Relaxed structures: ZrTiS4

Biaxial strain was applied to ZrTiS4 in the (100) plane. Positive strain is tensile. Indices refer to the conventional cell of the ordered crystal (P2/m). On the hexagonal axes of the simpler crystal in which Ti and Zr aren't told apart, (100) is of the type {0001}. The atoms and the rest of the lattice relaxed, so that the only stress is the imposed one.

ZrTiS4 (P2/m), relaxed in HSE06+D3 (VASP):
{"group": "P2/m", "cell": {"a": 5.902, "b": 3.529, "c": 6.116, "beta": 90.09}, "sites": [["S", "2m", 0.2364, 0, 0.3472], ["S", "2n", 0.244, 0.5, 0.8194], ["Ti", "1f", 0, 0.5, 0.5], ["Zr", "1a", 0, 0, 0]]}

ZrTiS4 (P2/m), relaxed in LDA (GPAW):
{"group": "P2/m", "cell": {"a": 5.51, "b": 3.465, "c": 5.995, "beta": 90.13}, "sites": [["S", "2m", 0.2561, 0, 0.3472], ["S", "2n", 0.2642, 0.5, 0.8199], ["Ti", "1f", 0, 0.5, 0.5], ["Zr", "1a", 0, 0, 0]]}

ZrTiS4 (P2/m), relaxed in optB88-vdW (SIESTA):
{"group": "P2/m", "cell": {"a": 5.819, "b": 3.568, "c": 6.169, "beta": 90.15}, "sites": [["S", "2m", 0.2446, 0, 0.3461], ["S", "2n", 0.252, 0.5, 0.8214], ["Ti", "1f", 0, 0.5, 0.5], ["Zr", "1a", 0, 0, 0]]}

ZrTiS4 (P2/m), -3% biaxial strain in the (100) plane, relaxed in HSE06+D3 (VASP):
{"group": "P2/m", "cell": {"a": 5.932, "b": 3.424, "c": 5.96, "beta": 90.08}, "sites": [["S", "2m", 0.3473, 0, 0.2412], ["S", "2n", 0.1806, 0.5, 0.7505], ["Ti", "1e", 0.5, 0.5, 0], ["Zr", "1a", 0, 0, 0]]}

ZrTiS4 (P2/m), -3% biaxial strain in the (100) plane, relaxed in rev-vdW-DF2 (Quantum ESPRESSO):
{"group": "P2/m", "cell": {"a": 5.81, "b": 3.429, "c": 5.933, "beta": 90.13}, "sites": [["S", "2m", 0.2512, 0, 0.3469], ["S", "2n", 0.2601, 0.5, 0.8203], ["Ti", "1f", 0, 0.5, 0.5], ["Zr", "1a", 0, 0, 0]]}

ZrTiS4 (P2/m), -3% biaxial strain in the (100) plane, relaxed in r2SCAN+D3(BJ) (VASP):
{"group": "P2/m", "cell": {"a": 5.823, "b": 3.439, "c": 5.953, "beta": 90.09}, "sites": [["S", "2m", 0.2475, 0, 0.3467], ["S", "2n", 0.2562, 0.5, 0.8202], ["Ti", "1f", 0, 0.5, 0.5], ["Zr", "1a", 0, 0, 0]]}

ZrTiS4 (P2/m), -3% biaxial strain in the (100) plane, relaxed in LDA (GPAW):
{"group": "P2/m", "cell": {"a": 5.573, "b": 3.361, "c": 5.815, "beta": 90.19}, "sites": [["S", "2m", 0.2616, 0, 0.3474], ["S", "2n", 0.2708, 0.5, 0.8202], ["Ti", "1f", 0, 0.5, 0.5], ["Zr", "1a", 0, 0, 0]]}

ZrTiS4 (P2/m), -3% biaxial strain in the (100) plane, relaxed in optB88-vdW (SIESTA):
{"group": "P2/m", "cell": {"a": 5.904, "b": 3.46, "c": 5.984, "beta": 90.06}, "sites": [["S", "2m", 0.2483, 0, 0.346], ["S", "2n", 0.2564, 0.5, 0.8211], ["Ti", "1f", 0, 0.5, 0.5], ["Zr", "1a", 0, 0, 0]]}

ZrTiS4 (P2/m), -1.5% biaxial strain in the (100) plane, relaxed in HSE06+D3 (VASP):
{"group": "P2/m", "cell": {"a": 5.933, "b": 3.477, "c": 6.024, "beta": 90.09}, "sites": [["S", "2m", 0.2387, 0, 0.3473], ["S", "2n", 0.2467, 0.5, 0.8194], ["Ti", "1f", 0, 0.5, 0.5], ["Zr", "1a", 0, 0, 0]]}

ZrTiS4 (P2/m), -1.5% biaxial strain in the (100) plane, relaxed in rev-vdW-DF2 (Quantum ESPRESSO):
{"group": "P2/m", "cell": {"a": 5.776, "b": 3.482, "c": 6.025, "beta": 90.08}, "sites": [["S", "2m", 0.2488, 0, 0.3468], ["S", "2n", 0.2573, 0.5, 0.8202], ["Ti", "1f", 0, 0.5, 0.5], ["Zr", "1a", 0, 0, 0]]}

ZrTiS4 (P2/m), -1.5% biaxial strain in the (100) plane, relaxed in r2SCAN+D3(BJ) (VASP):
{"group": "P2/m", "cell": {"a": 5.789, "b": 3.492, "c": 6.045, "beta": 90.07}, "sites": [["S", "2m", 0.2454, 0, 0.3466], ["S", "2n", 0.2536, 0.5, 0.8201], ["Ti", "1f", 0, 0.5, 0.5], ["Zr", "1a", 0, 0, 0]]}

ZrTiS4 (P2/m), -1.5% biaxial strain in the (100) plane, relaxed in LDA (GPAW):
{"group": "P2/m", "cell": {"a": 5.536, "b": 3.413, "c": 5.905, "beta": 90.17}, "sites": [["S", "2m", 0.259, 0, 0.3474], ["S", "2n", 0.2677, 0.5, 0.8201], ["Ti", "1f", 0, 0.5, 0.5], ["Zr", "1a", 0, 0, 0]]}

ZrTiS4 (P2/m), -1.5% biaxial strain in the (100) plane, relaxed in optB88-vdW (SIESTA):
{"group": "P2/m", "cell": {"a": 5.86, "b": 3.514, "c": 6.076, "beta": 90.03}, "sites": [["S", "2m", 0.2465, 0, 0.3458], ["S", "2n", 0.2542, 0.5, 0.8209], ["Ti", "1f", 0, 0.5, 0.5], ["Zr", "1a", 0, 0, 0]]}

ZrTiS4 (P2/m), +1.5% biaxial strain in the (100) plane, relaxed in HSE06+D3 (VASP):
{"group": "P2/m", "cell": {"a": 5.874, "b": 3.583, "c": 6.207, "beta": 90.1}, "sites": [["S", "2m", 0.2338, 0, 0.3472], ["S", "2n", 0.241, 0.5, 0.8195], ["Ti", "1f", 0, 0.5, 0.5], ["Zr", "1a", 0, 0, 0]]}

ZrTiS4 (P2/m), +1.5% biaxial strain in the (100) plane, relaxed in rev-vdW-DF2 (Quantum ESPRESSO):
{"group": "P2/m", "cell": {"a": 5.703, "b": 3.588, "c": 6.208, "beta": 90.11}, "sites": [["S", "2m", 0.2443, 0, 0.3467], ["S", "2n", 0.252, 0.5, 0.8203], ["Ti", "1f", 0, 0.5, 0.5], ["Zr", "1a", 0, 0, 0]]}

ZrTiS4 (P2/m), +1.5% biaxial strain in the (100) plane, relaxed in r2SCAN+D3(BJ) (VASP):
{"group": "P2/m", "cell": {"a": 5.712, "b": 3.598, "c": 6.229, "beta": 90.11}, "sites": [["S", "2m", 0.241, 0, 0.3466], ["S", "2n", 0.2486, 0.5, 0.8203], ["Ti", "1f", 0, 0.5, 0.5], ["Zr", "1a", 0, 0, 0]]}

ZrTiS4 (P2/m), +1.5% biaxial strain in the (100) plane, relaxed in LDA (GPAW):
{"group": "P2/m", "cell": {"a": 5.48, "b": 3.517, "c": 6.085, "beta": 90.15}, "sites": [["S", "2m", 0.2533, 0, 0.3472], ["S", "2n", 0.2611, 0.5, 0.82], ["Ti", "1f", 0, 0.5, 0.5], ["Zr", "1a", 0, 0, 0]]}

ZrTiS4 (P2/m), +1.5% biaxial strain in the (100) plane, relaxed in optB88-vdW (SIESTA):
{"group": "P2/m", "cell": {"a": 5.774, "b": 3.621, "c": 6.261, "beta": 90.1}, "sites": [["S", "2m", 0.2428, 0, 0.3457], ["S", "2n", 0.2498, 0.5, 0.8213], ["Ti", "1f", 0, 0.5, 0.5], ["Zr", "1a", 0, 0, 0]]}

ZrTiS4 (P2/m), +3% biaxial strain in the (100) plane, relaxed in HSE06+D3 (VASP):
{"group": "P2/m", "cell": {"a": 5.838, "b": 3.636, "c": 6.299, "beta": 90.11}, "sites": [["S", "2m", 0.2314, 0, 0.3472], ["S", "2n", 0.2383, 0.5, 0.8197], ["Ti", "1f", 0, 0.5, 0.5], ["Zr", "1a", 0, 0, 0]]}

ZrTiS4 (P2/m), +3% biaxial strain in the (100) plane, relaxed in rev-vdW-DF2 (Quantum ESPRESSO):
{"group": "P2/m", "cell": {"a": 5.664, "b": 3.641, "c": 6.3, "beta": 90.12}, "sites": [["S", "2m", 0.242, 0, 0.3466], ["S", "2n", 0.2494, 0.5, 0.8205], ["Ti", "1f", 0, 0.5, 0.5], ["Zr", "1a", 0, 0, 0]]}

ZrTiS4 (P2/m), +3% biaxial strain in the (100) plane, relaxed in r2SCAN+D3(BJ) (VASP):
{"group": "P2/m", "cell": {"a": 5.67, "b": 3.651, "c": 6.321, "beta": 90.12}, "sites": [["S", "2m", 0.2388, 0, 0.3465], ["S", "2n", 0.246, 0.5, 0.8205], ["Ti", "1f", 0, 0.5, 0.5], ["Zr", "1a", 0, 0, 0]]}

ZrTiS4 (P2/m), +3% biaxial strain in the (100) plane, relaxed in LDA (GPAW):
{"group": "P2/m", "cell": {"a": 5.449, "b": 3.568, "c": 6.175, "beta": 90.17}, "sites": [["S", "2m", 0.2505, 0, 0.3472], ["S", "2n", 0.2579, 0.5, 0.8201], ["Ti", "1f", 0, 0.5, 0.5], ["Zr", "1a", 0, 0, 0]]}

ZrTiS4 (P2/m), +3% biaxial strain in the (100) plane, relaxed in optB88-vdW (SIESTA):
{"group": "P2/m", "cell": {"a": 5.729, "b": 3.674, "c": 6.354, "beta": 90.09}, "sites": [["S", "2m", 0.2408, 0, 0.3455], ["S", "2n", 0.2474, 0.5, 0.8214], ["Ti", "1f", 0, 0.5, 0.5], ["Zr", "1a", 0, 0, 0]]}

ZrTiS4 (P2/m), +3% biaxial strain in the (100) plane, other dimensions held, relaxed in HSE06+D3 (VASP):
{"group": "P2/m", "cell": {"a": 5.904, "b": 3.636, "c": 6.299, "beta": 90.11}, "sites": [["S", "2m", 0.229, 0, 0.3472], ["S", "2n", 0.2358, 0.5, 0.8197], ["Ti", "1f", 0, 0.5, 0.5], ["Zr", "1a", 0, 0, 0]]}

ZrTiS4 (P2/m), +3% biaxial strain in the (100) plane, other dimensions held, relaxed in rev-vdW-DF2 (Quantum ESPRESSO):
{"group": "P2/m", "cell": {"a": 5.741, "b": 3.641, "c": 6.3, "beta": 90.09}, "sites": [["S", "2m", 0.2392, 0, 0.3464], ["S", "2n", 0.2464, 0.5, 0.8204], ["Ti", "1f", 0, 0.5, 0.5], ["Zr", "1a", 0, 0, 0]]}

ZrTiS4 (P2/m), +3% biaxial strain in the (100) plane, other dimensions held, relaxed in r2SCAN+D3(BJ) (VASP):
{"group": "P2/m", "cell": {"a": 5.752, "b": 3.651, "c": 6.321, "beta": 90.1}, "sites": [["S", "2m", 0.236, 0, 0.3464], ["S", "2n", 0.243, 0.5, 0.8204], ["Ti", "1f", 0, 0.5, 0.5], ["Zr", "1a", 0, 0, 0]]}

ZrTiS4 (P2/m), +3% biaxial strain in the (100) plane, other dimensions held, relaxed in LDA (GPAW):
{"group": "P2/m", "cell": {"a": 5.509, "b": 3.568, "c": 6.175, "beta": 90.13}, "sites": [["S", "2m", 0.2481, 0, 0.347], ["S", "2n", 0.2553, 0.5, 0.82], ["Ti", "1f", 0, 0.5, 0.5], ["Zr", "1a", 0, 0, 0]]}

ZrTiS4 (P2/m), +3% biaxial strain in the (100) plane, other dimensions held, relaxed in optB88-vdW (SIESTA):
{"group": "P2/m", "cell": {"a": 5.819, "b": 3.674, "c": 6.354, "beta": 90.16}, "sites": [["S", "2m", 0.2376, 0, 0.3457], ["S", "2n", 0.244, 0.5, 0.8217], ["Ti", "1f", 0, 0.5, 0.5], ["Zr", "1a", 0, 0, 0]]}
